Relaxed structures: Sn2GeSi3N8

The amount of C in Sn2GeSi3N8 was varied, by putting it in place of one N atom (site 6 of 8) in cells of 28 and 14 atoms. In each cell the atoms and the lattice relaxed.

Sn2GeSi3N8 (Pm), relaxed in PBE (Quantum ESPRESSO):
{"group": "Pm", "cell": {"a": 8.127, "b": 3.114, "c": 8.243, "beta": 119.33}, "sites": [["Ge", "1b", 0.2205, 0.5, 0.408], ["N", "1a", 0.0304, 0, 0.6932], ["N", "1a", 0.297, 0, 0.3429], ["N", "1a", 0.6816, 0, 0.0073], ["N", "1a", 0.6926, 0, 0.3504], ["N", "1b", 0.3031, 0.5, 0.993], ["N", "1b", 0.3123, 0.5, 0.6616], ["N", "1b", 0.7188, 0.5, 0.656], ["N", "1b", 0.9586, 0.5, 0.3], ["Si", "1a", 0.7829, 0, 0.5912], ["Si", "1a", 0.8339, 0, 0.2458], ["Si", "1b", 0.1607, 0.5, 0.7543], ["Sn", "1a", 0.4082, 0, 0.1663], ["Sn", "1b", 0.5994, 0.5, 0.8301]]}

C substituting for N (site 6 of 8) in Sn2GeSi3N8 (Pm), 6.25% C, spin-polarized, relaxed in PBE (Quantum ESPRESSO):
28
Lattice="0 -6.2626 0 8.2966 0 0.057 -4.0981 -3.1313 7.0507" pbc="T T T"
N 5.628 -6.263 0.256
N 5.641 -3.131 0.261
Si 5.599 -4.693 1.185
Si 5.599 -1.57 1.185
Ge 2.506 -4.677 1.561
Ge 2.506 -1.585 1.561
C 1.601 -6.263 2.089
N 1.645 -3.131 2.064
N 4.221 -4.682 2.247
N 6.97 -4.688 2.229
N 4.221 -1.581 2.247
N 6.97 -1.575 2.229
Sn -0.252 -3.131 2.836
Sn -0.33 -6.263 2.913
Sn 4.429 -7.83 4.289
Sn 4.429 -4.695 4.289
N -2.749 -6.263 4.827
N 0.06 -6.263 4.925
N -2.774 -3.131 4.867
N 0.067 -3.131 4.874
N 2.481 -7.824 5.092
N 2.481 -4.701 5.092
Si 1.682 -3.131 5.548
Si 1.686 -6.263 5.559
Si -1.374 -6.263 5.893
Si -1.363 -3.131 5.877
N -1.403 -7.829 6.758
N -1.403 -4.696 6.758

C substituting for N (site 6 of 8) in Sn2GeSi3N8 (Pm), 12.5% C, spin-polarized, relaxed in PBE (Quantum ESPRESSO):
14
Lattice="0 3.1519 0 -4.1448 0 7.04 8.3572 0 0.0369" pbc="T T T"
N 5.679 0 0.249
Si 5.636 1.576 1.178
Ge 2.549 1.576 1.538
C 1.632 0 2.026
N 4.26 1.576 2.242
N 6.988 1.576 2.241
Sn -0.297 0 2.843
Sn 4.449 1.576 4.287
N -2.823 0 4.888
N 0.046 0 4.876
N 2.471 1.576 5.058
Si 1.669 0 5.529
Si -1.383 0 5.861
N -1.388 1.576 6.722
